Relaxed structures: AgO4I

The amount of Te in strained AgO4I was varied, by putting it in place of one I atom in cells of 48 and 24 atoms. In each cell the atoms and the lattice normal to the strained plane relaxed.

AgO4I (I-42m), under -1% of biaxial strain in the (001) plane (on the ordered crystal's own axes), relaxed in PBE (VASP):
{"group": "I-42m", "cell": {"a": 5.168, "c": 7.69}, "sites": [["Ag", "2b", 0, 0, 0.5], ["I", "2a", 0, 0, 0], ["O", "8i", 0.2042, 0.2042, 0.8666]]}

Te substituting for I in AgO4I (I-42m), under -1% of biaxial strain in the (001) plane (on the ordered crystal's own axes), 12.5% Te, spin-polarized, relaxed in PBE (VASP):
{"group": "I-42m", "cell": {"a": 10.335, "c": 15.586}, "sites": [["Ag", "4d", 0, 0.5, 0.25], ["Ag", "4e", 0, 0, 0.2083], ["Ag", "8i", 0.2464, 0.2464, 0.9794], ["I", "2b", 0, 0, 0.5], ["I", "4c", 0, 0.5, 0], ["I", "8i", 0.2426, 0.2426, 0.7469], ["O", "8i", 0.1012, 0.1012, 0.9277], ["O", "8i", 0.1038, 0.1038, 0.4362], ["O", "8i", 0.13, 0.13, 0.6983], ["O", "8i", 0.1644, 0.1644, 0.1706], ["O", "16j", 0.1029, 0.3968, 0.0643], ["O", "16j", 0.1458, 0.3484, 0.3136], ["Te", "2a", 0, 0, 0]]}

Te substituting for I in AgO4I (I-42m), under -1% of biaxial strain in the (001) plane (on the ordered crystal's own axes), 25% Te, spin-polarized, relaxed in PBE (VASP):
{"group": "I-4m2", "cell": {"a": 7.308, "c": 15.686}, "sites": [["Ag", "4e", 0, 0, 0.2142], ["Ag", "4f", 0, 0.5, 0.0285], ["I", "2b", 0, 0, 0.5], ["I", "2c", 0, 0.5, 0.25], ["I", "2d", 0, 0.5, 0.75], ["O", "8i", 0, 0.2054, 0.0702], ["O", "8i", 0, 0.2101, 0.5612], ["O", "8i", 0, 0.2945, 0.3143], ["O", "8i", 0, 0.2968, 0.8165], ["Te", "2a", 0, 0, 0]]}
